Tetragonal Na3AuCl4 from first principles

Na3AuCl4 was derived from Ag3AuCl4 (I4/mmm; itself made from AgCl by substitution) by replacing Ag by Na.

PBE: plane-wave DFT (VASP), gave the structure
PET-OMat-S: machine-learned potential, relaxed for itself

Computing times, on virtual CPUs of a shared server
Method | k-points | One run
PBE (VASP) | 9×9×9 | 3.4 min on 2 CPUs
PET-OMat-S | n/a | under 1 s on 1 CPU
One run is the wall time to compute the 8-atom cell from scratch, at fixed geometry with those k-points, plus any analysis of its bands, orbitals and charges, which differs between methods.

A machine-learned potential finds that this structure, once disturbed, distorts and gains at least 84 meV per atom.

The crystal is tetragonal (I4/mmm). Its primitive cell in POSCAR format:
Na3AuCl4
1.0
-2.8159 2.8159 5.7183
2.8159 -2.8159 5.7183
2.8159 2.8159 -5.7183
Cl Na Au
4 3 1
Direct
0.7493 0.7493 0
0.5 0 0.5
0.2507 0.2507 0
0 0.5 0.5
0.75 0.25 0.5
0.5 0.5 0
0.25 0.75 0.5
0 0 0

Na has 6 Cl at 2.82 to 2.86 Å; Au has 6 Cl at 2.82 to 2.87 Å.

At 0 K, PET-OMat-S finds it unstable, with imaginary vibration in a supercell of 64 atoms (down to 199i cm⁻¹).

Band gap (eV): PBE gives 0.27
Formation energy (eV/atom): PBE gives −1.328, PET-OMat-S gives −1.452
Volume per atom (Å³): PBE gives 22.67, PET-OMat-S gives 22.70
Bulk modulus (GPa): PET-OMat-S gives 29